Relaxed structures: In5P4As

In In5P4As, one P atom in 12 (site 3 of 4) was replaced by S or Ge. All runs used one cell of 30 atoms, in which the atoms and the lattice relaxed.

In5P4As (Cm), relaxed in r2SCAN (VASP):
{"group": "Cm", "cell": {"a": 7.279, "b": 4.204, "c": 17.321, "beta": 98.07}, "sites": [["As", "2a", 0.0497, 0, 0.1493], ["In", "2a", 0.0993, 0.5, 0.7978], ["In", "2a", 0.2, 0, 0.6], ["In", "2a", 0.3007, 0.5, 0.4022], ["In", "2a", 0.4015, 0, 0.2045], ["In", "2a", 0.4986, 0.5, 0.9956], ["P", "2a", 0.1489, 0.5, 0.9469], ["P", "2a", 0.2497, 0, 0.7491], ["P", "2a", 0.3504, 0.5, 0.5512], ["P", "2a", 0.4511, 0, 0.3534]]}

S substituting for P (site 3 of 4) in In5P4As (Cm), 1 in 12, relaxed in r2SCAN (VASP):
30
Lattice="6.3581 -3.6708 0.0006 6.3539 3.6636 0.0003 -2.1181 1.2229 17.0765" pbc="T T T"
In 4.243 -0.081 0.051
In 0.071 0.035 0.05
In 8.413 0.031 0.058
P 2.123 -1.221 0.927
P 6.356 -1.23 0.927
S 4.242 2.439 0.899
In 2.118 -1.222 3.496
In 6.354 -1.226 3.497
In 4.235 2.443 3.549
P 4.236 -2.442 4.279
P 2.112 1.221 4.278
P 6.355 1.219 4.276
In 2.122 1.221 6.858
In 6.356 1.218 6.858
In 10.594 1.213 6.859
P 0.002 0 7.644
P 4.238 -0.004 7.644
P 8.476 -0.006 7.645
In 0 0 10.204
In 4.238 -0.003 10.205
In 8.474 -0.005 10.207
P 2.118 -1.222 11.024
P 6.355 -1.226 11.025
P 4.236 2.442 11.023
In 2.118 -1.213 13.574
In 6.347 -1.231 13.574
In 4.248 2.435 13.572
As 2.117 1.235 14.509
As 6.366 1.212 14.514
As 10.58 1.21 14.51

S substituting for P (site 3 of 4) in In5P4As (Cm), 1 in 12, relaxed in PBEsol (VASP):
30
Lattice="6.3312 -3.6553 0.001 6.3269 3.6478 0.0005 -2.1082 1.2172 16.9999" pbc="T T T"
In 4.225 -0.077 0.054
In 0.067 0.032 0.054
In 8.38 0.029 0.062
P 2.114 -1.216 0.928
P 6.329 -1.225 0.928
S 4.224 2.429 0.896
In 2.109 -1.217 3.485
In 6.328 -1.221 3.485
In 4.217 2.432 3.529
P 4.218 -2.432 4.262
P 2.103 1.216 4.261
P 6.329 1.213 4.259
In 2.115 1.216 6.828
In 6.329 1.213 6.828
In 10.55 1.205 6.829
P 0.003 0 7.608
P 4.221 -0.005 7.609
P 8.441 -0.006 7.61
In 0.001 0 10.158
In 4.22 -0.003 10.159
In 8.439 -0.005 10.162
P 2.11 -1.217 10.971
P 6.328 -1.221 10.972
P 4.219 2.431 10.969
In 2.11 -1.206 13.509
In 6.318 -1.227 13.51
In 4.231 2.424 13.507
As 2.108 1.232 14.444
As 6.34 1.206 14.449
As 10.534 1.204 14.445

Ge substituting for P (site 3 of 4) in In5P4As (Cm), 1 in 12, relaxed in r2SCAN (VASP):
30
Lattice="6.3229 -3.6505 -0.0265 6.3234 3.6515 -0.0132 -2.1617 1.2481 17.1867" pbc="T T T"
In 0.014 0.013 0.075
In 4.211 -0.018 0.062
In 8.4 0.019 0.065
P 2.109 -1.216 0.893
P 6.322 -1.218 0.88
Ge 4.223 2.43 0.887
In 6.301 -1.205 3.449
In 2.087 -1.203 3.462
In 4.181 2.454 3.489
P 4.195 -2.411 4.316
P 2.078 1.223 4.33
P 6.307 1.227 4.304
In 4.19 -2.407 6.865
In 2.072 1.226 6.878
In 6.299 1.231 6.857
P 4.191 0.023 7.704
P 8.411 0.012 7.678
P 6.292 3.661 7.704
In 8.402 0.017 10.234
In 4.187 0.02 10.261
In 6.292 3.667 10.261
P 6.301 -1.198 11.071
P 8.404 2.445 11.071
P 4.186 2.451 11.095
In 6.301 -1.187 13.629
In 8.394 2.439 13.629
In 4.164 2.464 13.656
As 4.201 -2.402 14.578
As 2.073 1.214 14.592
As 6.28 1.243 14.59

Ge substituting for P (site 3 of 4) in In5P4As (Cm), 1 in 12, relaxed in PBEsol (VASP):
30
Lattice="6.2963 -3.6352 -0.0292 6.2968 3.6361 -0.0146 -2.1585 1.2462 17.1088" pbc="T T T"
In 0.017 0.015 0.08
In 4.194 -0.022 0.065
In 8.363 0.019 0.069
P 2.1 -1.21 0.89
P 6.295 -1.213 0.876
Ge 4.205 2.42 0.884
In 2.077 -1.197 3.447
In 6.273 -1.2 3.433
In 4.163 2.444 3.476
P 4.177 -2.401 4.294
P 2.069 1.219 4.309
P 6.28 1.222 4.28
In 4.169 -2.394 6.831
In 2.059 1.222 6.846
In 6.271 1.227 6.823
P 8.374 0.013 7.636
P 4.171 0.026 7.665
P 6.262 3.647 7.665
In 4.165 0.023 10.211
In 8.364 0.019 10.18
In 6.261 3.653 10.211
P 6.272 -1.191 11.013
P 4.164 2.443 11.041
P 8.366 2.436 11.013
In 6.27 -1.177 13.559
In 8.352 2.43 13.559
In 4.141 2.457 13.589
As 4.179 -2.387 14.514
As 2.058 1.21 14.528
As 6.247 1.241 14.527
